Relaxed structures: VTiSi2

In VTiSi2, every Ti atom was replaced by Mo, Hf, Ta or W. Each began in the structure of VTiSi2, and the atoms and the lattice relaxed within its symmetry.

VHfSi2 (Pmmm), unstable to distortion according to a learned potential, relaxed in LDA (VASP):
{"group": "Pmmm", "cell": {"a": 3.543, "b": 3.842, "c": 4.249}, "sites": [["Hf", "1d", 0.5, 0, 0.5], ["Si", "1f", 0.5, 0.5, 0], ["Si", "1g", 0, 0.5, 0.5], ["V", "1a", 0, 0, 0]]}

VHfSi2 (Pmmm), held on the lattice of VTiSi2, relaxed in LDA (VASP):
{"group": "Pmmm", "cell": {"a": 3.387, "b": 3.746, "c": 4.114}, "sites": [["Hf", "1d", 0.5, 0, 0.5], ["Si", "1f", 0.5, 0.5, 0], ["Si", "1g", 0, 0.5, 0.5], ["V", "1a", 0, 0, 0]]}
